Cubic MgPtCuTl from first principles

MgPtCuTl was modelled from MgPtCuIn (F-43m) by replacing In by Tl.

Our DFT code relaxed the cell in r2SCAN, with our DFT code's soft PAW datasets, plane waves to 500 eV, Gaussian smearing of 0.1 eV. That geometry also served for RPA@r2SCAN (VASP). A copy was also relaxed with the hybrid HSE06 (our DFT code) and PBEsol+SOC (our DFT code).

Computing times, on virtual CPUs of a shared AMD EPYC server
Method | k-points | One run
r2SCAN (our DFT code) | 10×10×10 | 41 s on 1 CPU
r2SCAN (VASP) | 10×10×10 | not given
PBEsol+SOC (our DFT code) | 10×10×10 | 38 s on 1 CPU
MS2 (GPAW) | 10×10×10 | not given
HSE06 (our DFT code) | 8×8×8 | 41 s on 4 CPUs
RPA@r2SCAN (VASP) | n/a | not given
One run is the wall time to compute the 4-atom cell from scratch, at fixed geometry with those k-points, plus any analysis of its bands, orbitals and charges, which differs between methods. The RPA's time for a cell covers about twenty starts of its program, on the primitive cell and several k-meshes, which count as one run.

A machine-learned potential finds that this structure, once disturbed, distorts and gains at least 18 meV per atom. The RPA's numerical error is about 5 meV per atom in a crystal with a clear gap and 15 in one without, or at times three times that, so it doesn't resolve smaller differences. HSE06 tends to make a metal's bands too wide and its moments too large, so a GGA is often nearer to measurement. The density of states is a broadened average over interpolated bands, and can be 20% or more from the value at the Fermi level itself.

Property | Method and value
Formation energy (eV/atom) | r2SCAN gives −0.185, HSE06 gives −0.306, PBEsol+SOC gives −0.159, RPA@r2SCAN gives −0.217
Volume per atom (Å³) | r2SCAN gives 16.88, HSE06 gives 16.97, PBEsol+SOC gives 16.52
Bulk modulus (GPa) | HSE06 gives 108
Density of states at E_F (states/eV per atom) | r2SCAN gives 0.29, HSE06 gives 0.25, PBEsol+SOC gives 0.31
Shear modulus (GPa) | HSE06 gives 21
Highest phonon at Γ (cm⁻¹) | r2SCAN gives 232, HSE06 gives 232, PBEsol+SOC gives 240

It has no band gap in r2SCAN. It has none in HSE06 either.

At 0 K, r2SCAN finds no imaginary vibration at the zone centre, though PBEsol in the program VASP finds almost no stiffness against one strain.

{"space_group": "F-43m (No. 216)", "abc_angstrom": [6.464, 6.464, 6.464], "angles": [90, 90, 90], "sites": [["Mg", "4a", 0, 0, 0], ["Cu", "4d", 0.25, 0.25, 0.75], ["Tl", "4b", 0, 0, 0.5], ["Pt", "4c", 0.25, 0.25, 0.25]]}